Relaxed structures: MgF2

In MgF2, one Mg atom in 8 was replaced by Al or In. All runs used one cell of 24 atoms, in which the atoms and the lattice relaxed.

Al substituting for Mg in MgF2 (P42/mnm), 1 in 8, relaxed in PBEsol (VASP):
{"group": "Immm", "cell": {"a": 6.535, "b": 6.598, "c": 12.343}, "sites": [["Al", "2d", 0, 0.5, 0], ["F", "4e", 0.1969, 0, 0], ["F", "4f", 0.2118, 0, 0.5], ["F", "8l", 0, 0.3014, 0.3757], ["F", "8l", 0, 0.3137, 0.1133], ["F", "8m", 0.1966, 0, 0.2477], ["Mg", "2b", 0, 0.5, 0.5], ["Mg", "4i", 0, 0, 0.1229], ["Mg", "4i", 0, 0, 0.3726], ["Mg", "4j", 0, 0.5, 0.2526]]}

In substituting for Mg in MgF2 (P42/mnm), 1 in 8, spin-polarized, relaxed in PBEsol (VASP):
{"group": "Immm", "cell": {"a": 6.647, "b": 6.7, "c": 12.54}, "sites": [["F", "4g", 0, 0.1758, 0], ["F", "4h", 0, 0.1922, 0.5], ["F", "8l", 0, 0.1975, 0.2493], ["F", "8m", 0.1954, 0.5, 0.3781], ["F", "8m", 0.2074, 0.5, 0.1439], ["In", "2d", 0, 0.5, 0], ["Mg", "2b", 0, 0.5, 0.5], ["Mg", "4i", 0, 0, 0.1293], ["Mg", "4i", 0, 0, 0.3727], ["Mg", "4j", 0, 0.5, 0.2576]]}
